Relaxed structures: Ag3Sb

A uniaxial stress strained Ag3Sb along [100]. Positive strain is tensile. The atoms and the rest of the lattice relaxed, so that the only stress is the imposed one.

Ag3Sb (Pmm2), -1.6% uniaxial strain along [100], relaxed in r2SCAN (VASP):
{"group": "Pmm2", "cell": {"a": 3.138, "b": 4.739, "c": 5.274}, "sites": [["Ag", "1b", 0, 0.5, 0.3497], ["Ag", "1c", 0.5, 0, 0.5008], ["Ag", "1d", 0.5, 0.5, 0.8185], ["Sb", "1a", 0, 0, 0.0109]]}

Ag3Sb (Pmm2), -1.6% uniaxial strain along [100], relaxed in PBEsol (VASP):
{"group": "Pmm2", "cell": {"a": 3.102, "b": 4.706, "c": 5.137}, "sites": [["Ag", "1b", 0, 0.5, 0.348], ["Ag", "1c", 0.5, 0, 0.5005], ["Ag", "1d", 0.5, 0.5, 0.8253], ["Sb", "1a", 0, 0, 0.0062]]}

Ag3Sb (Pmm2), -1.6% uniaxial strain along [100], relaxed in LDA (SIESTA):
{"group": "Pmm2", "cell": {"a": 3.049, "b": 4.669, "c": 5.1}, "sites": [["Ag", "1b", 0, 0.5, 0.3497], ["Ag", "1c", 0.5, 0, 0.5018], ["Ag", "1d", 0.5, 0.5, 0.8215], ["Sb", "1a", 0, 0, 0.0069]]}

Ag3Sb (Pmm2), -0.8% uniaxial strain along [100], relaxed in r2SCAN (VASP):
{"group": "Pmm2", "cell": {"a": 3.164, "b": 4.727, "c": 5.255}, "sites": [["Ag", "1b", 0, 0.5, 0.3506], ["Ag", "1c", 0.5, 0, 0.4998], ["Ag", "1d", 0.5, 0.5, 0.8197], ["Sb", "1a", 0, 0, 0.0099]]}

Ag3Sb (Pmm2), -0.8% uniaxial strain along [100], relaxed in PBEsol (VASP):
{"group": "Pmm2", "cell": {"a": 3.128, "b": 4.694, "c": 5.121}, "sites": [["Ag", "1b", 0, 0.5, 0.3488], ["Ag", "1c", 0.5, 0, 0.4996], ["Ag", "1d", 0.5, 0.5, 0.8264], ["Sb", "1a", 0, 0, 0.0052]]}

Ag3Sb (Pmm2), -0.8% uniaxial strain along [100], relaxed in LDA (SIESTA):
{"group": "Pmm2", "cell": {"a": 3.073, "b": 4.659, "c": 5.079}, "sites": [["Ag", "1b", 0, 0.5, 0.3509], ["Ag", "1c", 0.5, 0, 0.5007], ["Ag", "1d", 0.5, 0.5, 0.8229], ["Sb", "1a", 0, 0, 0.0055]]}

Ag3Sb (Pmm2), +0.8% uniaxial strain along [100], relaxed in r2SCAN (VASP):
{"group": "Pmm2", "cell": {"a": 3.215, "b": 4.696, "c": 5.224}, "sites": [["Ag", "1b", 0, 0.5, 0.3526], ["Ag", "1c", 0.5, 0, 0.4977], ["Ag", "1d", 0.5, 0.5, 0.8216], ["Sb", "1a", 0, 0, 0.0081]]}

Ag3Sb (Pmm2), +0.8% uniaxial strain along [100], relaxed in PBEsol (VASP):
{"group": "Pmm2", "cell": {"a": 3.178, "b": 4.672, "c": 5.085}, "sites": [["Ag", "1b", 0, 0.5, 0.3505], ["Ag", "1c", 0.5, 0, 0.4978], ["Ag", "1d", 0.5, 0.5, 0.8288], ["Sb", "1a", 0, 0, 0.0029]]}

Ag3Sb (Pmm2), +0.8% uniaxial strain along [100], relaxed in LDA (SIESTA):
{"group": "Pmm2", "cell": {"a": 3.123, "b": 4.637, "c": 5.044}, "sites": [["Ag", "1b", 0, 0.5, 0.353], ["Ag", "1c", 0.5, 0, 0.4986], ["Ag", "1d", 0.5, 0.5, 0.8254], ["Sb", "1a", 0, 0, 0.003]]}

Ag3Sb (Pmm2), +1.6% uniaxial strain along [100], relaxed in r2SCAN (VASP):
{"group": "Pmm2", "cell": {"a": 3.24, "b": 4.68, "c": 5.208}, "sites": [["Ag", "1b", 0, 0.5, 0.3536], ["Ag", "1c", 0.5, 0, 0.4965], ["Ag", "1d", 0.5, 0.5, 0.8227], ["Sb", "1a", 0, 0, 0.0072]]}

Ag3Sb (Pmm2), +1.6% uniaxial strain along [100], relaxed in PBEsol (VASP):
{"group": "Pmm2", "cell": {"a": 3.203, "b": 4.662, "c": 5.065}, "sites": [["Ag", "1b", 0, 0.5, 0.3514], ["Ag", "1c", 0.5, 0, 0.4968], ["Ag", "1d", 0.5, 0.5, 0.8302], ["Sb", "1a", 0, 0, 0.0016]]}

Ag3Sb (Pmm2), +1.6% uniaxial strain along [100], relaxed in LDA (SIESTA):
{"group": "Pmm2", "cell": {"a": 3.148, "b": 4.626, "c": 5.025}, "sites": [["Ag", "1b", 0, 0.5, 0.3541], ["Ag", "1c", 0.5, 0, 0.4975], ["Ag", "1d", 0.5, 0.5, 0.8268], ["Sb", "1a", 0, 0, 0.0016]]}

Ag3Sb (Pmm2), +1.6% uniaxial strain along [100], other dimensions held, relaxed in r2SCAN (VASP):
{"group": "Pmm2", "cell": {"a": 3.24, "b": 4.71, "c": 5.241}, "sites": [["Ag", "1b", 0, 0.5, 0.3537], ["Ag", "1c", 0.5, 0, 0.497], ["Ag", "1d", 0.5, 0.5, 0.8211], ["Sb", "1a", 0, 0, 0.0083]]}

Ag3Sb (Pmm2), +1.6% uniaxial strain along [100], other dimensions held, relaxed in PBEsol (VASP):
{"group": "Pmm2", "cell": {"a": 3.203, "b": 4.683, "c": 5.103}, "sites": [["Ag", "1b", 0, 0.5, 0.3514], ["Ag", "1c", 0.5, 0, 0.4973], ["Ag", "1d", 0.5, 0.5, 0.8286], ["Sb", "1a", 0, 0, 0.0026]]}

Ag3Sb (Pmm2), +1.6% uniaxial strain along [100], other dimensions held, relaxed in LDA (SIESTA):
{"group": "Pmm2", "cell": {"a": 3.148, "b": 4.647, "c": 5.062}, "sites": [["Ag", "1b", 0, 0.5, 0.3541], ["Ag", "1c", 0.5, 0, 0.4983], ["Ag", "1d", 0.5, 0.5, 0.8248], ["Sb", "1a", 0, 0, 0.0027]]}
